HfMoN2 (P312)

This crystal was built from TiMoN2 (P312; itself made from MoN by substitution) by replacing Ti by Hf.

We optimised the atoms and lattice with plane-wave r2SCAN in our DFT code, keeping the symmetry. For comparison we relaxed it with PBEsol (our DFT code).

Computing times, on virtual CPUs of a shared AMD EPYC server
Method | k-points | One run
r2SCAN (our DFT code) | 8×8×6 | 97 s on 1 CPU
PBEsol (our DFT code) | 8×8×6 | 59 s on 1 CPU
TPSS (VASP) | 8×8×6 | not given
r2SCAN-L (VASP) | 8×8×6 | not given
HSE06 (our DFT code) | 8×8×6 | 79 s on 8 CPUs
One run is the wall time to compute the 12-atom cell from scratch, at fixed geometry with those k-points, plus any analysis of its bands, orbitals and charges, which differs between methods.

The resistivity is only the part that phonons cause in a perfect, ordered crystal, by the Boltzmann equation with harmonic phonons and no thermal expansion. In tests, half of 74 compounds measured 1.1 to 2 times r2SCAN's value, or 1.2 to 2.1 times PBEsol's, in part from their defects. A quarter measured more, carbides often several times as much, and a few about a third less than was computed. Spin-orbit coupling is left out, and can matter with Hf: in tests with Ta, W, Re, Ir and Pt, leaving it out put the resistivity 4 to 36% low. The mean over directions is the inverse of the mean conductivity, and is near a polycrystal's value.

The crystal is trigonal (P312). Its primitive cell in POSCAR format:
HfMoN2
1.0
5.1142 0 0
-2.5571 4.429 0
0 0 5.7773
N Hf Mo
6 3 3
Direct
0.3298 0.9999 0.2518
0.3298 0.3299 0.7482
0.6701 0.6702 0.2518
0.6701 0.9999 0.7482
0.0001 0.3299 0.2518
0.0001 0.6702 0.7482
0.3333 0.6667 0
0.6667 0.3333 0
0.6667 0.3333 0.5
0 0 0
0 0 0.5
0.3333 0.6667 0.5

At 0 K, r2SCAN finds an imaginary vibration in a supercell of 216 atoms, which may only come from too few k-points, though PBEsol finds no imaginary vibration in a supercell of 216 atoms.

Property | r2SCAN | PBEsol
Formation energy (eV/atom) | −1.028 | −1.070
Volume per atom (Å³) | 10.90 | 10.69
Resistivity from phonons at 300 K (mean over directions), in μΩ cm | n/a | 60.9
Bulk modulus (GPa) | n/a | 313

It has no band gap in r2SCAN, and the states at the Fermi level are mainly Mo d and Hf d. It has none in HSE06 either.